Crystal record: Na2ZnGeSe4 (Pc)

This crystal was built from Li2ZnGeSe4 (Pc) by replacing Li by Na.

How was it computed?
We optimised the atoms and lattice with plane-wave PBEsol, keeping the symmetry. We then ran the hybrid HSE06 on the result. For comparison we relaxed it with the machine-learned potential PET-MAD-S 1.6.

Computing times, on virtual CPUs of a shared AMD EPYC server
Method | k-points | One run
PBEsol | 5×4×3 | 2.4 min on 1 CPU
r2SCAN | 5×4×3 | 47 s on 2 CPUs
HSE06 | 3×2×2 | 71 s on 2 CPUs
r2SCAN50 | 3×2×2 | 2.9 min on 2 CPUs
PET-MAD-S 1.6 | n/a | under 1 s on 1 CPU
One run is the wall time to compute the 16-atom cell from scratch, at fixed geometry with those k-points, plus any analysis of its bands, orbitals and charges, which differs between methods.

The cell's proportions changed by 33% as it relaxed.

Where are the atoms?
The crystal is monoclinic (Pc). Its primitive cell in POSCAR format:
Na2ZnGeSe4
1.0
6.3523 0 -0.035
0 6.3083 0
-6.389 0 10.1003
Na Zn Ge Se
4 2 2 8
Direct
0.9794 0.2258 0.0009
0.9794 0.7742 0.5009
0.7027 0.2626 0.2447
0.7027 0.7374 0.7447
0.2685 0.3087 0.7458
0.2685 0.6913 0.2458
0.5263 0.1815 0.4963
0.5263 0.8185 0.9963
0.9184 0.2431 0.5218
0.9184 0.7569 0.0218
0.6097 0.272 0.7093
0.6097 0.728 0.2093
0.4224 0.1833 0.968
0.4224 0.8167 0.468
0.2067 0.3235 0.2899
0.2067 0.6765 0.7899

What does the calculation predict?
Property | Method and value
Band gap (eV) | PBEsol gives 1.62, HSE06 gives 2.63
Formation energy (eV/atom) | PBEsol gives −0.694, PET-MAD-S 1.6 gives −0.874
Volume per atom (Å³) | PBEsol gives 25.21, PET-MAD-S 1.6 gives 26.42
Mean static permittivity | PBEsol gives 11.0

In PBEsol the gap is direct; the valence edge is mainly Se p. r2SCAN50 typically makes a semiconductor's gap 2.2 eV too wide. The hybrid r2SCAN50 in a DFT program disagrees on the band gap, giving 5.05 eV.

What is known of its stability?
At 0 K, PBEsol finds no imaginary vibration at the zone centre, though PET-MAD-S 1.6 finds a vibration that is very soft or unstable.